Relaxed structures: Sc2ZnIn

Shear strain was applied to Sc2ZnIn between [100] and [001]. The strain is the decrease of the right angle between them, in hundredths of a radian. Indices refer to the conventional cell of the ordered crystal (P4/mmm). Only the atoms relaxed in the strained cells.

Sc2ZnIn (P4/mmm), relaxed in PBEsol (our DFT code):
{"group": "P4/mmm", "cell": {"a": 3.378, "c": 6.921}, "sites": [["In", "1d", 0.5, 0.5, 0.5], ["Sc", "2g", 0, 0, 0.2285], ["Zn", "1c", 0.5, 0.5, 0]]}

Sc2ZnIn (P4/mmm), relaxed in LDA (VASP):
{"group": "P4/mmm", "cell": {"a": 3.337, "c": 6.835}, "sites": [["In", "1d", 0.5, 0.5, 0.5], ["Sc", "2g", 0, 0, 0.228], ["Zn", "1c", 0.5, 0.5, 0]]}

Sc2ZnIn (P4/mmm), relaxed in r2SCAN+SOC (our DFT code):
{"group": "P4/mmm", "cell": {"a": 3.414, "c": 6.973}, "sites": [["In", "1d", 0.5, 0.5, 0.5], ["Sc", "2g", 0, 0, 0.2289], ["Zn", "1c", 0.5, 0.5, 0]]}

Sc2ZnIn (P4/mmm), relaxed in rMS-RPBEl (VASP):
{"group": "P4/mmm", "cell": {"a": 3.449, "c": 7.007}, "sites": [["In", "1d", 0.5, 0.5, 0.5], ["Sc", "2g", 0, 0, 0.2301], ["Zn", "1c", 0.5, 0.5, 0]]}

Sc2ZnIn (P4/mmm), relaxed in HSE06 (our DFT code):
{"group": "P4/mmm", "cell": {"a": 3.424, "c": 6.997}, "sites": [["In", "1d", 0.5, 0.5, 0.5], ["Sc", "2g", 0, 0, 0.2293], ["Zn", "1c", 0.5, 0.5, 0]]}

Sc2ZnIn (P4/mmm), +2.25% shear strain between [100] and [001], relaxed in r2SCAN (our DFT code):
{"group": "P2/m", "cell": {"a": 3.414, "b": 3.414, "c": 6.979, "beta": 91.29}, "sites": [["In", "1h", 0.5, 0.5, 0.5], ["Sc", "2m", 0.001, 0, 0.7714], ["Zn", "1e", 0.5, 0.5, 0]]}

Sc2ZnIn (P4/mmm), +2.25% shear strain between [100] and [001], relaxed in PBEsol (our DFT code):
{"group": "P2/m", "cell": {"a": 3.379, "b": 3.379, "c": 6.921, "beta": 91.29}, "sites": [["In", "1h", 0.5, 0.5, 0.5], ["Sc", "2m", 0.001, 0, 0.7715], ["Zn", "1e", 0.5, 0.5, 0]]}

Sc2ZnIn (P4/mmm), +2.25% shear strain between [100] and [001], relaxed in LDA (VASP):
{"group": "P2/m", "cell": {"a": 3.337, "b": 3.337, "c": 6.835, "beta": 91.29}, "sites": [["In", "1h", 0.5, 0.5, 0.5], ["Sc", "2m", 0.0011, 0, 0.7721], ["Zn", "1e", 0.5, 0.5, 0]]}

Sc2ZnIn (P4/mmm), +2.25% shear strain between [100] and [001], relaxed in r2SCAN+SOC (our DFT code):
{"group": "P2/m", "cell": {"a": 3.414, "b": 3.414, "c": 6.974, "beta": 91.29}, "sites": [["In", "1h", 0.5, 0.5, 0.5], ["Sc", "2m", 0.0011, 0, 0.7711], ["Zn", "1e", 0.5, 0.5, 0]]}

Sc2ZnIn (P4/mmm), +2.25% shear strain between [100] and [001], relaxed in HSE06 (our DFT code):
{"group": "P2/m", "cell": {"a": 3.423, "b": 3.423, "c": 7.0, "beta": 91.29}, "sites": [["In", "1h", 0.5, 0.5, 0.5], ["Sc", "2m", 0.0004, 0, 0.7708], ["Zn", "1e", 0.5, 0.5, 0]]}

Sc2ZnIn (P4/mmm), +4.5% shear strain between [100] and [001], relaxed in r2SCAN (our DFT code):
{"group": "P2/m", "cell": {"a": 3.415, "b": 3.414, "c": 6.98, "beta": 92.58}, "sites": [["In", "1h", 0.5, 0.5, 0.5], ["Sc", "2m", 0.0021, 0, 0.7714], ["Zn", "1e", 0.5, 0.5, 0]]}

Sc2ZnIn (P4/mmm), +4.5% shear strain between [100] and [001], relaxed in PBEsol (our DFT code):
{"group": "P2/m", "cell": {"a": 3.379, "b": 3.379, "c": 6.923, "beta": 92.58}, "sites": [["In", "1h", 0.5, 0.5, 0.5], ["Sc", "2m", 0.0021, 0, 0.7715], ["Zn", "1e", 0.5, 0.5, 0]]}

Sc2ZnIn (P4/mmm), +4.5% shear strain between [100] and [001], relaxed in LDA (VASP):
{"group": "P2/m", "cell": {"a": 3.338, "b": 3.337, "c": 6.836, "beta": 92.58}, "sites": [["In", "1h", 0.5, 0.5, 0.5], ["Sc", "2m", 0.0022, 0, 0.7721], ["Zn", "1e", 0.5, 0.5, 0]]}

Sc2ZnIn (P4/mmm), +4.5% shear strain between [100] and [001], relaxed in r2SCAN+SOC (our DFT code):
{"group": "P2/m", "cell": {"a": 3.415, "b": 3.414, "c": 6.976, "beta": 92.58}, "sites": [["In", "1h", 0.5, 0.5, 0.5], ["Sc", "2m", 0.0023, 0, 0.7711], ["Zn", "1e", 0.5, 0.5, 0]]}

Sc2ZnIn (P4/mmm), +4.5% shear strain between [100] and [001], relaxed in HSE06 (our DFT code):
{"group": "P2/m", "cell": {"a": 3.424, "b": 3.423, "c": 7.001, "beta": 92.58}, "sites": [["In", "1h", 0.5, 0.5, 0.5], ["Sc", "2m", 0.0008, 0, 0.7708], ["Zn", "1e", 0.5, 0.5, 0]]}

Sc2ZnIn (P4/mmm), +6.75% shear strain between [100] and [001], relaxed in r2SCAN (our DFT code):
{"group": "P2/m", "cell": {"a": 3.416, "b": 3.414, "c": 6.982, "beta": 93.87}, "sites": [["In", "1h", 0.5, 0.5, 0.5], ["Sc", "2m", 0.0032, 0, 0.7715], ["Zn", "1e", 0.5, 0.5, 0]]}

Sc2ZnIn (P4/mmm), +6.75% shear strain between [100] and [001], relaxed in PBEsol (our DFT code):
{"group": "P2/m", "cell": {"a": 3.38, "b": 3.379, "c": 6.925, "beta": 93.87}, "sites": [["In", "1h", 0.5, 0.5, 0.5], ["Sc", "2m", 0.0031, 0, 0.7716], ["Zn", "1e", 0.5, 0.5, 0]]}

Sc2ZnIn (P4/mmm), +6.75% shear strain between [100] and [001], relaxed in LDA (VASP):
{"group": "P2/m", "cell": {"a": 3.339, "b": 3.337, "c": 6.838, "beta": 93.87}, "sites": [["In", "1h", 0.5, 0.5, 0.5], ["Sc", "2m", 0.0033, 0, 0.7721], ["Zn", "1e", 0.5, 0.5, 0]]}

Sc2ZnIn (P4/mmm), +6.75% shear strain between [100] and [001], relaxed in r2SCAN+SOC (our DFT code):
{"group": "P2/m", "cell": {"a": 3.416, "b": 3.414, "c": 6.978, "beta": 93.87}, "sites": [["In", "1h", 0.5, 0.5, 0.5], ["Sc", "2m", 0.0035, 0, 0.7712], ["Zn", "1e", 0.5, 0.5, 0]]}

Sc2ZnIn (P4/mmm), +6.75% shear strain between [100] and [001], relaxed in rMS-RPBEl (VASP):
{"group": "P2/m", "cell": {"a": 3.451, "b": 3.449, "c": 7.008, "beta": 93.87}, "sites": [["In", "1h", 0.5, 0.5, 0.5], ["Sc", "2m", 0.0035, 0, 0.7696], ["Zn", "1e", 0.5, 0.5, 0]]}

Sc2ZnIn (P4/mmm), +6.75% shear strain between [100] and [001], relaxed in HSE06 (our DFT code):
{"group": "P2/m", "cell": {"a": 3.425, "b": 3.423, "c": 7.004, "beta": 93.87}, "sites": [["In", "1h", 0.5, 0.5, 0.5], ["Sc", "2m", 0.0011, 0, 0.7709], ["Zn", "1e", 0.5, 0.5, 0]]}
